Computed properties of Mg2Cu3Au (R-3m)

This crystal was built from MgCu2 (Fd-3m) by replacing 25% of the Cu by Ag in an ordered pattern, then replacing Ag by Au.

How was it computed?
We optimised the atoms and lattice with plane-wave LDA in GPAW, keeping the symmetry. For comparison we relaxed it with the machine-learned potential SevenNet-0.

Computing times, on virtual CPUs of a shared server
Method | k-points | One run
LDA (GPAW) | 10×10×10 | 3.6 min on 2 CPUs
r2SCAN+D4 (VASP) | 10×10×10 | not given
SevenNet-0 | n/a | under 1 s on 1 CPU
One run is the wall time to compute the 6-atom cell from scratch, at fixed geometry with those k-points, plus any analysis of its bands, orbitals and charges, which differs between methods.

The density of states is a broadened average over interpolated bands, and can be 20% or more from the value at the Fermi level itself.

Where are the atoms?
The crystal is trigonal (R-3m). Its primitive cell in extended XYZ format, in Å:
6
Lattice="3.6124 -0.1734 3.6124 0.1734 -3.6124 3.6124 3.6124 -3.6124 0.1734" pbc="T T T"
Mg 3.674 -3.674 3.674
Mg 1.875 -1.875 1.875
Au 6.473 -6.473 6.473
Cu 6.387 -4.667 4.667
Cu 4.667 -4.667 6.387
Cu 4.667 -6.387 4.667

What does the calculation predict?
Property | Method and value
Formation energy (eV/atom) | LDA gives −0.252, SevenNet-0 gives −0.248
Volume per atom (Å³) | LDA gives 14.58, SevenNet-0 gives 15.64
Bulk modulus (GPa) | SevenNet-0 gives 100
Density of states at E_F (states/eV per atom) | LDA gives 0.42

It has no band gap in LDA, and the states at the Fermi level are mainly Cu d and Cu p.

What is known of its stability?
At 0 K, SevenNet-0 finds no imaginary vibration in a supercell of 48 atoms.